Relaxed structures: YNiZn11

One point defect at a time was put into YNiZn11: Zn vacancy (next to 2 Ni and 8 Zn); Ni-on-Zn antisite (next to 1 Ni, 2 Y and 9 Zn). The perfect cell has 26 atoms. Its lattice was held, and the atoms relaxed.

A neutral Zn vacancy (next to 2 Ni and 8 Zn) in YNiZn11 (P-1), 26-atom cell, relaxed in r2SCAN:
25
Lattice="2.4984 6.1812 0.0037 2.4788 0 -6.1887 -7.5149 0 -6.2034" pbc="T T T"
Zn -5.025 2.064 -10.143
Zn -2.528 4.155 -10.14
Ni -3.756 0.023 -9.295
Zn -2.634 2.159 -8.42
Zn -0.148 4.048 -8.414
Zn -5.074 1.269 -7.642
Zn 0.029 1.349 -7.575
Zn 2.513 4.847 -7.564
Zn -2.557 4.893 -7.632
Y -2.518 0 -6.196
Zn -3.77 3.069 -6.208
Zn -1.269 3.091 -6.194
Zn 1.233 3.112 -6.181
Zn -5.05 1.334 -4.824
Zn 0.019 1.289 -4.756
Zn -2.566 4.832 -4.814
Zn 2.536 4.912 -4.746
Zn -2.39 2.134 -3.974
Zn 0.097 4.022 -3.969
Zn -3.757 0 -3.102
Ni 1.219 6.158 -3.093
Zn -0.01 2.026 -2.248
Zn 2.487 4.117 -2.246
Y 0 0 0
Zn 1.249 3.091 0.002

A neutral Zn vacancy (next to 2 Ni and 8 Zn) in YNiZn11 (P-1), 26-atom cell, relaxed in PBEsol:
25
Lattice="2.4884 6.1473 0.004 2.4681 -0.0001 -6.1494 -7.4858 0.0001 -6.1654" pbc="T T T"
Zn -5.013 2.042 -10.081
Zn -2.523 4.137 -10.081
Ni -3.743 0.021 -9.237
Zn -2.619 2.142 -8.367
Zn -0.142 4.03 -8.358
Zn -5.059 1.26 -7.589
Zn -2.552 4.869 -7.581
Zn 0.027 1.336 -7.516
Zn 2.501 4.826 -7.506
Y -2.509 0 -6.157
Zn -3.757 3.052 -6.171
Zn -1.265 3.074 -6.155
Zn 1.228 3.095 -6.14
Zn -5.031 1.321 -4.805
Zn -2.556 4.811 -4.795
Zn 0.023 1.278 -4.73
Zn 2.529 4.888 -4.721
Zn -2.387 2.118 -3.953
Zn 0.09 4.005 -3.944
Zn -3.743 0 -3.083
Ni 1.213 6.126 -3.074
Zn -0.006 2.01 -2.23
Zn 2.484 4.105 -2.23
Y 0 0 0
Zn 1.244 3.074 0.002

A neutral Ni-on-Zn antisite (next to 1 Ni, 2 Y and 9 Zn) in YNiZn11 (P-1), 26-atom cell, relaxed in r2SCAN:
26
Lattice="2.4984 6.1812 0.0037 2.4788 0 -6.1887 -7.5149 0 -6.2034" pbc="T T T"
Zn -4.934 2.195 -10.2
Zn -2.533 4.047 -10.176
Ni -3.794 0.028 -9.303
Zn -2.589 2.121 -8.405
Zn -0.132 4.056 -8.412
Zn -5.016 1.313 -7.564
Zn 0.009 1.367 -7.572
Zn -2.494 4.865 -7.554
Zn 2.499 4.894 -7.487
Zn -3.77 3.086 -6.225
Zn -1.265 3.089 -6.173
Y 4.931 6.147 -6.155
Y 0.014 6.156 -6.163
Zn 1.238 3.123 -6.142
Zn -0.065 1.23 -4.872
Zn -5.038 1.307 -4.845
Zn -2.566 4.829 -4.805
Ni 2.512 4.809 -4.84
Zn -2.429 2.137 -3.978
Zn 0.19 4.063 -3.951
Ni -1.263 0.012 -3.081
Zn -1.257 6.161 -3.09
Zn 3.727 6.175 -3.144
Zn 2.408 4.097 -2.289
Zn -0.092 2.112 -2.21
Zn 1.25 3.114 -0.014

A neutral Ni-on-Zn antisite (next to 1 Ni, 2 Y and 9 Zn) in YNiZn11 (P-1), 26-atom cell, relaxed in PBEsol:
26
Lattice="2.4884 6.1473 0.004 2.4681 -0.0001 -6.1494 -7.4858 0.0001 -6.1654" pbc="T T T"
Zn -4.919 2.177 -10.138
Zn -2.524 4.027 -10.116
Ni -3.779 0.027 -9.245
Zn -0.125 4.038 -8.355
Zn -2.58 2.107 -8.35
Zn -4.999 1.303 -7.512
Zn 0.008 1.359 -7.521
Zn -2.484 4.843 -7.502
Zn 2.486 4.879 -7.427
Zn -3.755 3.069 -6.186
Zn -1.259 3.073 -6.133
Zn 1.232 3.104 -6.102
Y 0.01 6.123 -6.125
Y 4.913 6.113 -6.116
Zn -0.064 1.213 -4.854
Zn -5.018 1.297 -4.823
Zn -2.556 4.807 -4.782
Ni 2.5 4.783 -4.809
Zn -2.418 2.122 -3.957
Zn 0.177 4.044 -3.929
Ni -1.259 0.012 -3.063
Zn -1.253 6.13 -3.071
Zn 3.712 6.141 -3.123
Zn 2.396 4.075 -2.268
Zn -0.087 2.099 -2.193
Zn 1.246 3.099 -0.015
